Relaxed structures: LuSi2NbO8

One point defect at a time was put into LuSi2NbO8: Si vacancy (site 2 of 2); Nb vacancy. The perfect cell has 48 atoms. Its lattice was held, and the atoms relaxed.

A neutral Si vacancy (site 2 of 2) in LuSi2NbO8 (I-4), 48-atom cell, spin-polarized, relaxed in r2SCAN:
{"group": "I-4", "cell": {"a": 6.662, "c": 21.149}, "sites": [["Lu", "4e", 0, 0, 0.2494], ["Lu", "4f", 0, 0.5, 0.001], ["Nb", "8g", 0.2424, 0.7475, 0.8736], ["O", "8g", 0.0251, 0.297, 0.4103], ["O", "8g", 0.0338, 0.7951, 0.1599], ["O", "8g", 0.0351, 0.7991, 0.6622], ["O", "8g", 0.0509, 0.2969, 0.9114], ["O", "8g", 0.0539, 0.7006, 0.7919], ["O", "8g", 0.0539, 0.7024, 0.2912], ["O", "8g", 0.0637, 0.2225, 0.5507], ["O", "8g", 0.0641, 0.1999, 0.0411], ["Si", "2a", 0, 0, 0], ["Si", "2c", 0, 0.5, 0.25], ["Si", "2d", 0, 0.5, 0.75], ["Si", "8g", 0.2385, 0.2508, 0.3742]]}

A neutral Si vacancy (site 2 of 2) in LuSi2NbO8 (I-4), 48-atom cell, spin-polarized, relaxed in PBEsol:
{"group": "I-4", "cell": {"a": 6.662, "c": 21.036}, "sites": [["Lu", "4e", 0, 0, 0.2486], ["Lu", "4f", 0, 0.5, 0.5001], ["Nb", "8g", 0.2418, 0.7442, 0.8739], ["O", "8g", 0.0236, 0.2974, 0.4112], ["O", "8g", 0.0323, 0.7939, 0.1603], ["O", "8g", 0.0359, 0.7988, 0.6639], ["O", "8g", 0.0518, 0.2919, 0.9117], ["O", "8g", 0.052, 0.7039, 0.2917], ["O", "8g", 0.0539, 0.7013, 0.7925], ["O", "8g", 0.0633, 0.2014, 0.0414], ["O", "8g", 0.0643, 0.2289, 0.5527], ["Si", "2a", 0, 0, 0], ["Si", "2c", 0, 0.5, 0.25], ["Si", "2d", 0, 0.5, 0.75], ["Si", "8g", 0.2358, 0.2513, 0.3738]]}

A neutral Si vacancy (site 2 of 2) in LuSi2NbO8 (I-4), 48-atom cell, spin-polarized, relaxed in r2SCAN+rVV10:
{"group": "I-4", "cell": {"a": 6.654, "c": 21.055}, "sites": [["Lu", "4e", 0, 0, 0.2493], ["Lu", "4f", 0, 0.5, 0.0011], ["Nb", "8g", 0.2428, 0.7476, 0.8737], ["O", "8g", 0.0254, 0.2971, 0.4106], ["O", "8g", 0.0341, 0.7953, 0.1601], ["O", "8g", 0.0351, 0.799, 0.6624], ["O", "8g", 0.0506, 0.2973, 0.9117], ["O", "8g", 0.0539, 0.7008, 0.7921], ["O", "8g", 0.0542, 0.7025, 0.2913], ["O", "8g", 0.0626, 0.2211, 0.5504], ["O", "8g", 0.0641, 0.2, 0.0413], ["Si", "2a", 0, 0, 0], ["Si", "2c", 0, 0.5, 0.25], ["Si", "2d", 0, 0.5, 0.75], ["Si", "8g", 0.2388, 0.2507, 0.3743]]}

A neutral Nb vacancy in LuSi2NbO8 (I-4), 48-atom cell, spin-polarized, relaxed in r2SCAN:
{"group": "I-4", "cell": {"a": 6.662, "c": 21.149}, "sites": [["Lu", "8g", 0.2269, 0.7404, 0.8735], ["Nb", "2a", 0, 0, 0], ["Nb", "2b", 0, 0, 0.5], ["Nb", "2c", 0, 0.5, 0.25], ["O", "8g", 0.0307, 0.3144, 0.3358], ["O", "8g", 0.041, 0.2032, 0.7043], ["O", "8g", 0.0446, 0.8029, 0.0831], ["O", "8g", 0.0451, 0.7163, 0.9658], ["O", "8g", 0.0466, 0.715, 0.463], ["O", "8g", 0.0471, 0.2138, 0.2177], ["O", "8g", 0.0478, 0.809, 0.58], ["O", "8g", 0.0775, 0.2964, 0.8353], ["Si", "4e", 0, 0, 0.2548], ["Si", "4f", 0, 0.5, 0.0019], ["Si", "8g", 0.2274, 0.2532, 0.3784]]}

A neutral Nb vacancy in LuSi2NbO8 (I-4), 48-atom cell, spin-polarized, relaxed in PBEsol:
{"group": "I-4", "cell": {"a": 6.662, "c": 21.036}, "sites": [["Lu", "8g", 0.2303, 0.7419, 0.8735], ["Nb", "2a", 0, 0, 0], ["Nb", "2b", 0, 0, 0.5], ["Nb", "2c", 0, 0.5, 0.25], ["O", "8g", 0.0323, 0.3159, 0.3353], ["O", "8g", 0.037, 0.1987, 0.7029], ["O", "8g", 0.0437, 0.8011, 0.0822], ["O", "8g", 0.045, 0.7172, 0.9652], ["O", "8g", 0.0464, 0.7172, 0.4629], ["O", "8g", 0.0471, 0.8066, 0.5802], ["O", "8g", 0.0498, 0.2171, 0.217], ["O", "8g", 0.0697, 0.2867, 0.8343], ["Si", "4e", 0, 0, 0.2529], ["Si", "4f", 0, 0.5, 0.0019], ["Si", "8g", 0.2319, 0.2528, 0.3774]]}

A neutral Nb vacancy in LuSi2NbO8 (I-4), 48-atom cell, spin-polarized, relaxed in r2SCAN+rVV10:
{"group": "I-4", "cell": {"a": 6.654, "c": 21.055}, "sites": [["Lu", "8g", 0.2266, 0.7407, 0.8734], ["Nb", "2a", 0, 0, 0], ["Nb", "2b", 0, 0, 0.5], ["Nb", "2c", 0, 0.5, 0.25], ["O", "8g", 0.0304, 0.3141, 0.3355], ["O", "8g", 0.0403, 0.2042, 0.7045], ["O", "8g", 0.0447, 0.8031, 0.0831], ["O", "8g", 0.0452, 0.7161, 0.9656], ["O", "8g", 0.0468, 0.715, 0.4627], ["O", "8g", 0.047, 0.2136, 0.2173], ["O", "8g", 0.0475, 0.8087, 0.58], ["O", "8g", 0.0777, 0.2971, 0.8347], ["Si", "4e", 0, 0, 0.2547], ["Si", "4f", 0, 0.5, 0.0021], ["Si", "8g", 0.2274, 0.2532, 0.3782]]}
